Relaxed structures: CdHg3ZnSe5

One point defect at a time was put into CdHg3ZnSe5: Hg vacancy (site 1 of 3); Zn-on-Hg antisite (site 1 of 3). The perfect cell has 30 atoms. Its lattice was held, and the atoms relaxed.

A neutral Hg vacancy (site 1 of 3) in CdHg3ZnSe5 (Imm2), 30-atom cell, relaxed in r2SCAN:
29
Lattice="4.2761 4.2758 0 4.2761 -8.5516 0 -2.1381 -2.1379 -15.2724" pbc="T T T"
Se 2.138 -8.552 -13.703
Se 2.13 -4.287 -13.713
Se 2.146 0.011 -13.713
Hg 2.134 -6.408 -12.091
Hg 2.138 -2.138 -12.122
Hg 2.142 2.132 -12.091
Se 4.276 -6.414 -10.454
Se 0.005 -2.136 -10.454
Se 4.271 -2.14 -10.454
Zn 4.258 -4.279 -9.135
Zn 0.018 0.003 -9.135
Zn 4.276 0 -9.122
Se 2.139 -4.27 -7.816
Se 6.414 -4.276 -7.84
Se 2.137 -0.006 -7.816
Hg 1.999 -6.445 -6.161
Hg 2.277 2.169 -6.161
Hg 2.138 -2.138 -6.093
Se 4.276 -6.414 -4.687
Se 4.264 -1.958 -4.529
Se 4.288 1.958 -4.529
Hg 4.147 -4.212 -3.086
Hg 0.129 -0.064 -3.086
Se 1.942 -4.272 -1.65
Se 2.334 -0.003 -1.65
Se 6.414 -4.276 -1.569
Cd 2.138 -2.138 -0.109
Cd 6.425 -2.065 -0.056
Cd 2.127 2.065 -0.056

A neutral Hg vacancy (site 1 of 3) in CdHg3ZnSe5 (Imm2), 30-atom cell, relaxed in PBEsol:
29
Lattice="4.2488 4.2481 0 4.2488 -8.4961 0 -2.1244 -2.124 -15.1228" pbc="T T T"
Se 2.124 -8.496 -13.587
Se 2.112 -4.259 -13.594
Se 2.137 0.011 -13.594
Hg 2.125 -6.368 -11.984
Hg 2.124 -2.124 -12.011
Hg 2.124 2.12 -11.984
Se 4.249 -6.372 -10.357
Se 0.003 -2.122 -10.361
Se 4.246 -2.126 -10.361
Zn 4.235 -4.25 -9.037
Zn 0.014 0.001 -9.037
Zn 4.249 0 -9.029
Se 2.126 -4.238 -7.72
Se 6.373 -4.248 -7.736
Se 2.123 -0.01 -7.72
Hg 1.99 -6.394 -6.081
Hg 2.259 2.145 -6.081
Hg 2.124 -2.124 -6.014
Se 4.249 -6.372 -4.621
Se 4.236 -1.913 -4.455
Se 4.262 1.913 -4.455
Hg 4.126 -4.175 -3.049
Hg 0.123 -0.073 -3.049
Se 1.891 -4.24 -1.672
Se 2.358 -0.008 -1.672
Se 6.373 -4.248 -1.554
Cd 2.124 -2.124 -0.131
Cd 6.38 -2.034 -0.072
Cd 2.118 2.034 -0.072

A neutral Zn-on-Hg antisite (site 1 of 3) in CdHg3ZnSe5 (Imm2), 30-atom cell, relaxed in r2SCAN:
30
Lattice="4.2761 4.2758 0 4.2761 -8.5516 0 -2.1381 -2.1379 -15.2724" pbc="T T T"
Cd 4.25 -4.247 -15.266
Cd 0.026 -0.029 -15.266
Se 2.138 -8.552 -13.715
Se 2.117 -4.28 -13.686
Se 2.159 0.004 -13.686
Hg 2.148 -6.425 -12.079
Hg 6.404 -6.403 -12.079
Hg 2.138 -2.138 -12.066
Se -0.009 -2.133 -10.454
Se 4.285 -2.143 -10.454
Se 4.276 -6.414 -10.447
Zn 4.276 0 -9.155
Zn 4.27 -8.551 -9.144
Zn 4.282 -4.276 -9.144
Se 2.14 -4.255 -7.852
Se 2.136 -0.02 -7.852
Se 6.414 -4.276 -7.827
Hg 2.112 -6.39 -6.231
Hg 2.138 -2.138 -6.191
Hg 2.164 2.114 -6.231
Se 4.276 -6.414 -4.658
Se 4.276 -1.995 -4.573
Se 4.276 1.995 -4.573
Hg 4.236 -4.235 -3.096
Hg 0.04 -0.041 -3.096
Zn 4.276 0 -3.101
Se 1.989 -4.273 -1.621
Se 2.287 -0.002 -1.621
Se 6.414 -4.276 -1.527
Cd 2.138 -2.138 -0.03

A neutral Zn-on-Hg antisite (site 1 of 3) in CdHg3ZnSe5 (Imm2), 30-atom cell, relaxed in PBEsol:
30
Lattice="4.2488 4.2481 0 4.2488 -8.4961 0 -2.1244 -2.124 -15.1228" pbc="T T T"
Cd 4.224 -4.22 -15.115
Cd 0.025 -0.028 -15.115
Se 2.124 -8.496 -13.581
Se 2.104 -4.252 -13.552
Se 2.145 0.004 -13.552
Hg 2.133 -6.383 -11.965
Hg 6.365 -6.361 -11.965
Hg 2.124 -2.124 -11.954
Se 4.249 -6.372 -10.353
Se -0.008 -2.119 -10.359
Se 4.257 -2.129 -10.359
Zn 4.242 -8.495 -9.055
Zn 4.255 -4.249 -9.055
Zn 4.249 0 -9.067
Se 2.126 -4.229 -7.77
Se 2.122 -0.02 -7.77
Se 6.373 -4.248 -7.744
Hg 2.102 -6.349 -6.166
Hg 2.147 2.1 -6.166
Hg 2.124 -2.124 -6.131
Se 4.249 -6.372 -4.607
Se 4.249 -1.988 -4.531
Se 4.248 1.988 -4.531
Hg 4.21 -4.208 -3.062
Hg 0.039 -0.04 -3.062
Zn 4.249 0 -3.072
Se 1.981 -4.246 -1.602
Se 2.268 -0.002 -1.602
Se 6.373 -4.248 -1.513
Cd 2.124 -2.124 -0.028
